Relaxed structures: Al3In2As2Sb3

In Al3In2As2Sb3, every As atom was replaced by N or P. Each began in the structure of Al3In2As2Sb3, and the atoms and the lattice relaxed within its symmetry.

Al3In2N2Sb3 (Cm), relaxed in PBEsol (VASP):
{"group": "Cm", "cell": {"a": 13.218, "b": 4.004, "c": 9.692, "beta": 119.76}, "sites": [["Al", "2a", 0.0404, 0, 0.0166], ["Al", "2a", 0.103, 0.5, 0.4701], ["Al", "2a", 0.4369, 0, 0.6038], ["In", "2a", 0.1714, 0, 0.7854], ["In", "2a", 0.2636, 0.5, 0.1354], ["N", "2a", 0.0943, 0.5, 0.6575], ["N", "2a", 0.181, 0, 0.0158], ["Sb", "2a", 0.0074, 0, 0.2665], ["Sb", "2a", 0.2966, 0.5, 0.4463], ["Sb", "2a", 0.4054, 0, 0.8526]]}

Al3In2P2Sb3 (Cm), relaxed in PBEsol (VASP):
{"group": "Cm", "cell": {"a": 14.091, "b": 4.285, "c": 10.429, "beta": 119.22}, "sites": [["Al", "2a", 0.0875, 0.5, 0.3986], ["Al", "2a", 0.4005, 0, 0.5783], ["Al", "2a", 0.4864, 0.5, 0.9936], ["In", "2a", 0.2142, 0, 0.8209], ["In", "2a", 0.3111, 0.5, 0.2095], ["P", "2a", 0.3093, 0.5, 0.963], ["P", "2a", 0.4058, 0, 0.3545], ["Sb", "2a", 0.0922, 0.5, 0.1463], ["Sb", "2a", 0.1997, 0, 0.5427], ["Sb", "2a", 0.4933, 0.5, 0.7426]]}

Al3In2P2Sb3 (Cm), held on the lattice of Al3In2As2Sb3, relaxed in r2SCAN (VASP):
{"group": "Cm", "cell": {"a": 14.35, "b": 4.356, "c": 10.615, "beta": 119.28}, "sites": [["Al", "2a", 0.0873, 0.5, 0.3981], ["Al", "2a", 0.4005, 0, 0.5788], ["Al", "2a", 0.4861, 0.5, 0.9939], ["In", "2a", 0.2137, 0, 0.8196], ["In", "2a", 0.3112, 0.5, 0.2094], ["P", "2a", 0.3101, 0.5, 0.963], ["P", "2a", 0.4072, 0, 0.3568], ["Sb", "2a", 0.0915, 0.5, 0.146], ["Sb", "2a", 0.1993, 0, 0.5413], ["Sb", "2a", 0.493, 0.5, 0.743]]}

Al3In2P2Sb3 (Cm), held on the lattice of Al3In2As2Sb3, relaxed in PBEsol (VASP):
{"group": "Cm", "cell": {"a": 14.31, "b": 4.346, "c": 10.587, "beta": 119.33}, "sites": [["Al", "2a", 0.0874, 0.5, 0.3984], ["Al", "2a", 0.4005, 0, 0.5785], ["Al", "2a", 0.4862, 0.5, 0.9939], ["In", "2a", 0.214, 0, 0.8203], ["In", "2a", 0.3112, 0.5, 0.2092], ["P", "2a", 0.3096, 0.5, 0.9629], ["P", "2a", 0.4063, 0, 0.3553], ["Sb", "2a", 0.092, 0.5, 0.1464], ["Sb", "2a", 0.1995, 0, 0.5423], ["Sb", "2a", 0.4934, 0.5, 0.7429]]}
